Relaxed structures: BP

A uniaxial stress strained BP along [110]. Positive strain is tensile. The atoms and the rest of the lattice relaxed, so that the only stress is the imposed one.

BP (F-43m), -2% uniaxial strain along [110], relaxed in r2SCAN (VASP):
{"group": "Imm2", "cell": {"a": 3.141, "b": 3.205, "c": 4.55}, "sites": [["B", "2a", 0, 0, 0.9992], ["P", "2b", 0, 0.5, 0.7508]]}

BP (F-43m), -2% uniaxial strain along [110], relaxed in PBEsol (Quantum ESPRESSO):
{"group": "Imm2", "cell": {"a": 3.133, "b": 3.198, "c": 4.541}, "sites": [["B", "2a", 0, 0, 0.999], ["P", "2b", 0, 0.5, 0.751]]}

BP (F-43m), -2% uniaxial strain along [110], relaxed in WC (GPAW):
{"group": "Imm2", "cell": {"a": 3.134, "b": 3.199, "c": 4.543}, "sites": [["B", "2a", 0, 0, 0.999], ["P", "2b", 0, 0.5, 0.751]]}

BP (F-43m), -1% uniaxial strain along [110], relaxed in r2SCAN (VASP):
{"group": "Imm2", "cell": {"a": 3.173, "b": 3.205, "c": 4.541}, "sites": [["B", "2a", 0, 0, 0.0004], ["P", "2b", 0, 0.5, 0.2496]]}

BP (F-43m), -1% uniaxial strain along [110], relaxed in WC (GPAW):
{"group": "Imm2", "cell": {"a": 3.166, "b": 3.199, "c": 4.533}, "sites": [["B", "2a", 0, 0, 0.0005], ["P", "2b", 0, 0.5, 0.2495]]}

BP (F-43m), +1% uniaxial strain along [110], relaxed in r2SCAN (VASP):
{"group": "Imm2", "cell": {"a": 3.204, "b": 3.237, "c": 4.523}, "sites": [["B", "2a", 0, 0, 0.9996], ["P", "2b", 0, 0.5, 0.7504]]}

BP (F-43m), +1% uniaxial strain along [110], relaxed in PBEsol (Quantum ESPRESSO):
{"group": "Imm2", "cell": {"a": 3.196, "b": 3.228, "c": 4.51}, "sites": [["B", "2a", 0, 0, 0.0005], ["P", "2b", 0, 0.5, 0.2495]]}

BP (F-43m), +1% uniaxial strain along [110], relaxed in WC (GPAW):
{"group": "Imm2", "cell": {"a": 3.197, "b": 3.23, "c": 4.512}, "sites": [["B", "2a", 0, 0, 0.9996], ["P", "2b", 0, 0.5, 0.7504]]}

BP (F-43m), +2% uniaxial strain along [110], relaxed in r2SCAN (VASP):
{"group": "Imm2", "cell": {"a": 3.204, "b": 3.269, "c": 4.514}, "sites": [["B", "2a", 0, 0, 0.0007], ["P", "2b", 0, 0.5, 0.2493]]}

BP (F-43m), +2% uniaxial strain along [110], relaxed in PBEsol (Quantum ESPRESSO):
{"group": "Imm2", "cell": {"a": 3.195, "b": 3.26, "c": 4.5}, "sites": [["B", "2a", 0, 0, 0.9991], ["P", "2b", 0, 0.5, 0.7509]]}

BP (F-43m), +2% uniaxial strain along [110], relaxed in WC (GPAW):
{"group": "Imm2", "cell": {"a": 3.197, "b": 3.262, "c": 4.502}, "sites": [["B", "2a", 0, 0, 0.0009], ["P", "2b", 0, 0.5, 0.2491]]}

BP (F-43m), +2% uniaxial strain along [110], other dimensions held, relaxed in r2SCAN (VASP):
{"group": "Imm2", "cell": {"a": 3.205, "b": 3.269, "c": 4.532}, "sites": [["B", "2a", 0, 0, 0.0007], ["P", "2b", 0, 0.5, 0.2493]]}

BP (F-43m), +2% uniaxial strain along [110], other dimensions held, relaxed in PBEsol (Quantum ESPRESSO):
{"group": "Imm2", "cell": {"a": 3.196, "b": 3.26, "c": 4.521}, "sites": [["B", "2a", 0, 0, 0.9992], ["P", "2b", 0, 0.5, 0.7508]]}

BP (F-43m), +2% uniaxial strain along [110], other dimensions held, relaxed in WC (GPAW):
{"group": "Imm2", "cell": {"a": 3.198, "b": 3.262, "c": 4.523}, "sites": [["B", "2a", 0, 0, 0.9992], ["P", "2b", 0, 0.5, 0.7508]]}
